Relaxed structures: Zr4CoPt

Films of Zr4CoPt with (101) faces were cut to different thicknesses. Each has the bulk's composition, and bare surfaces. The in-plane lattice was held at the bulk's, and all atoms relaxed.

Zr4CoPt (P4/mcc), relaxed in PBEsol:
{"group": "P4/mcc", "cell": {"a": 6.435, "c": 5.413}, "sites": [["Co", "2a", 0, 0, 0.25], ["Pt", "2c", 0.5, 0.5, 0.25], ["Zr", "8m", 0.1542, 0.3249, 0]]}

The (101) surface of Zr4CoPt (P4/mcc), 4.1 Å film, relaxed in r2SCAN:
12
Lattice="6.4837 0 0 0 8.5069 0 0 0 15.865" pbc="T T F"
Zr 4.534 1.026 6.64
Zr 0.978 5.316 6.618
Pt 3.201 3.619 6.972
Co 6.45 7.827 7.135
Zr 4.394 6.103 7.164
Zr 1.063 1.639 7.272
Zr 5.421 3.343 8.593
Co 0.033 5.662 8.73
Zr 2.089 7.386 8.701
Pt 3.283 1.364 8.893
Zr 1.95 3.956 9.225
Zr 5.506 8.173 9.247

The (101) surface of Zr4CoPt (P4/mcc), 4.1 Å film, relaxed in PBEsol:
12
Lattice="6.4352 0 0 0 8.4089 0 0 0 15.865" pbc="T T F"
Zr 0.935 5.191 6.645
Zr 4.421 0.936 6.669
Pt 3.216 3.523 6.944
Co 6.408 7.711 7.116
Zr 4.338 5.992 7.223
Zr 1.017 1.642 7.271
Zr 5.418 3.283 8.594
Zr 2.097 7.342 8.642
Co 0.027 5.622 8.749
Pt 3.219 1.402 8.921
Zr 2.014 3.989 9.196
Zr 5.5 8.143 9.22

The (101) surface of Zr4CoPt (P4/mcc), 6.2 Å film, relaxed in r2SCAN:
18
Lattice="6.4837 0 0 0 8.5069 0 0 0 17.9361" pbc="T T F"
Zr 4.507 0.978 6.634
Zr 0.976 5.482 6.656
Pt 3.154 3.568 6.782
Co 6.354 7.778 7.096
Zr 1.105 1.634 7.223
Zr 4.397 6.095 7.266
Zr 5.464 3.407 8.545
Zr 2.115 7.538 8.752
Pt 3.293 1.61 8.968
Co 6.43 5.863 8.968
Zr 2.115 4.188 9.184
Zr 5.464 8.32 9.391
Zr 1.105 1.586 10.713
Zr 4.397 5.632 10.671
Co 6.354 3.949 10.84
Pt 3.154 8.158 11.154
Zr 4.507 2.242 11.302
Zr 0.976 6.244 11.28

The (101) surface of Zr4CoPt (P4/mcc), 6.2 Å film, relaxed in PBEsol:
18
Lattice="6.4352 0 0 0 8.4089 0 0 0 17.9361" pbc="T T F"
Zr 4.429 0.913 6.646
Zr 0.984 5.359 6.689
Pt 3.154 3.471 6.815
Co 6.309 7.633 7.087
Zr 1.069 1.593 7.257
Zr 4.349 5.983 7.295
Zr 5.452 3.328 8.567
Zr 2.123 7.435 8.727
Pt 3.26 1.591 8.968
Co 6.373 5.796 8.968
Zr 2.123 4.156 9.209
Zr 5.452 8.263 9.369
Zr 4.349 5.609 10.641
Zr 1.069 1.59 10.679
Co 6.309 3.959 10.849
Pt 3.154 8.12 11.121
Zr 0.984 6.232 11.247
Zr 4.429 2.269 11.29

The (101) surface of Zr4CoPt (P4/mcc), 8.3 Å film, relaxed in r2SCAN:
24
Lattice="6.4837 0 0 0 8.5069 0 0 0 20.0072" pbc="T T F"
Zr 4.612 1.047 6.548
Zr 1.059 5.417 6.623
Pt 3.22 3.627 6.869
Co 6.452 7.802 7.047
Zr 1.138 1.699 7.217
Zr 4.469 6.124 7.221
Zr 5.503 3.426 8.583
Zr 2.149 7.507 8.675
Pt 3.301 1.531 8.829
Co 0.021 5.798 8.859
Zr 2.082 4.184 9.306
Zr 5.473 8.334 9.281
Zr 1.011 1.63 10.726
Zr 4.402 5.78 10.702
Co 6.463 4.166 11.148
Pt 3.183 8.433 11.178
Zr 4.334 2.458 11.332
Zr 0.981 6.538 11.424
Zr 2.015 3.84 12.787
Zr 5.346 8.265 12.79
Co 0.032 2.162 12.96
Pt 3.264 6.337 13.138
Zr 5.425 4.547 13.385
Zr 1.872 0.41 13.459

The (101) surface of Zr4CoPt (P4/mcc), 8.3 Å film, relaxed in PBEsol:
24
Lattice="6.4352 0 0 0 8.4089 0 0 0 20.0072" pbc="T T F"
Zr 4.491 0.954 6.583
Zr 1.014 5.271 6.664
Pt 3.189 3.507 6.894
Co 6.382 7.641 7.063
Zr 1.063 1.649 7.263
Zr 4.378 5.999 7.274
Zr 5.452 3.336 8.607
Zr 2.132 7.394 8.664
Pt 3.239 1.516 8.868
Co 6.428 5.712 8.886
Zr 2.072 4.142 9.323
Zr 5.438 8.247 9.282
Zr 0.997 1.602 10.725
Zr 4.363 5.708 10.684
Co 0.007 4.137 11.121
Pt 3.196 8.333 11.139
Zr 4.303 2.456 11.343
Zr 0.983 6.513 11.4
Zr 2.057 3.85 12.733
Zr 5.372 8.2 12.744
Co 0.054 2.208 12.944
Pt 3.247 6.343 13.114
Zr 5.421 4.578 13.343
Zr 1.944 0.486 13.424
